Relaxed structures: Mg

Biaxial strain was applied to pure Mg in the (0001) plane. Positive strain is tensile. The atoms and the rest of the lattice relaxed, so that the only stress is the imposed one.

Mg (P63/mmc), relaxed in PW91 (Quantum ESPRESSO):
{"group": "P6_3/mmc", "cell": {"a": 3.21, "c": 5.133}, "sites": [["Mg", "2c", "1/3", "2/3", 0.25]]}

Mg (P63/mmc), -2% biaxial strain in the (0001) plane, relaxed in PBEsol (VASP):
{"group": "P6_3/mmc", "cell": {"a": 3.124, "c": 5.167}, "sites": [["Mg", "2c", "1/3", "2/3", 0.25]]}

Mg (P63/mmc), -2% biaxial strain in the (0001) plane, relaxed in PW91 (Quantum ESPRESSO):
{"group": "P6_3/mmc", "cell": {"a": 3.146, "c": 5.198}, "sites": [["Mg", "2c", "1/3", "2/3", 0.25]]}

Mg (P63/mmc), -2% biaxial strain in the (0001) plane, relaxed in PBE (SIESTA):
{"group": "P6_3/mmc", "cell": {"a": 3.138, "c": 5.203}, "sites": [["Mg", "2c", "1/3", "2/3", 0.25]]}

Mg (P63/mmc), -1% biaxial strain in the (0001) plane, relaxed in PBEsol (VASP):
{"group": "P6_3/mmc", "cell": {"a": 3.156, "c": 5.134}, "sites": [["Mg", "2c", "1/3", "2/3", 0.25]]}

Mg (P63/mmc), -1% biaxial strain in the (0001) plane, relaxed in PW91 (Quantum ESPRESSO):
{"group": "P6_3/mmc", "cell": {"a": 3.178, "c": 5.161}, "sites": [["Mg", "2c", "1/3", "2/3", 0.25]]}

Mg (P63/mmc), -1% biaxial strain in the (0001) plane, relaxed in PBE (SIESTA):
{"group": "P6_3/mmc", "cell": {"a": 3.17, "c": 5.171}, "sites": [["Mg", "2c", "1/3", "2/3", 0.25]]}

Mg (P63/mmc), +1% biaxial strain in the (0001) plane, relaxed in PBEsol (VASP):
{"group": "P6_3/mmc", "cell": {"a": 3.22, "c": 5.076}, "sites": [["Mg", "2c", "1/3", "2/3", 0.25]]}

Mg (P63/mmc), +1% biaxial strain in the (0001) plane, relaxed in PW91 (Quantum ESPRESSO):
{"group": "P6_3/mmc", "cell": {"a": 3.242, "c": 5.109}, "sites": [["Mg", "2c", "1/3", "2/3", 0.25]]}

Mg (P63/mmc), +1% biaxial strain in the (0001) plane, relaxed in PBE (SIESTA):
{"group": "P6_3/mmc", "cell": {"a": 3.234, "c": 5.115}, "sites": [["Mg", "2c", "1/3", "2/3", 0.25]]}

Mg (P63/mmc), +2% biaxial strain in the (0001) plane, relaxed in PBEsol (VASP):
{"group": "P6_3/mmc", "cell": {"a": 3.252, "c": 5.058}, "sites": [["Mg", "2c", "1/3", "2/3", 0.25]]}

Mg (P63/mmc), +2% biaxial strain in the (0001) plane, relaxed in PW91 (Quantum ESPRESSO):
{"group": "P6_3/mmc", "cell": {"a": 3.275, "c": 5.089}, "sites": [["Mg", "2c", "1/3", "2/3", 0.25]]}

Mg (P63/mmc), +2% biaxial strain in the (0001) plane, relaxed in r2SCAN (VASP):
{"group": "P6_3/mmc", "cell": {"a": 3.25, "c": 5.064}, "sites": [["Mg", "2c", "1/3", "2/3", 0.25]]}

Mg (P63/mmc), +2% biaxial strain in the (0001) plane, relaxed in PBE (SIESTA):
{"group": "P6_3/mmc", "cell": {"a": 3.266, "c": 5.098}, "sites": [["Mg", "2c", "1/3", "2/3", 0.25]]}

Mg (P63/mmc), +2% biaxial strain in the (0001) plane, other dimensions held, relaxed in PBEsol (VASP):
{"group": "P6_3/mmc", "cell": {"a": 3.252, "c": 5.106}, "sites": [["Mg", "2c", "1/3", "2/3", 0.25]]}

Mg (P63/mmc), +2% biaxial strain in the (0001) plane, other dimensions held, relaxed in PW91 (Quantum ESPRESSO):
{"group": "P6_3/mmc", "cell": {"a": 3.275, "c": 5.134}, "sites": [["Mg", "2c", "1/3", "2/3", 0.25]]}

Mg (P63/mmc), +2% biaxial strain in the (0001) plane, other dimensions held, relaxed in PBE (SIESTA):
{"group": "P6_3/mmc", "cell": {"a": 3.266, "c": 5.141}, "sites": [["Mg", "2c", "1/3", "2/3", 0.25]]}
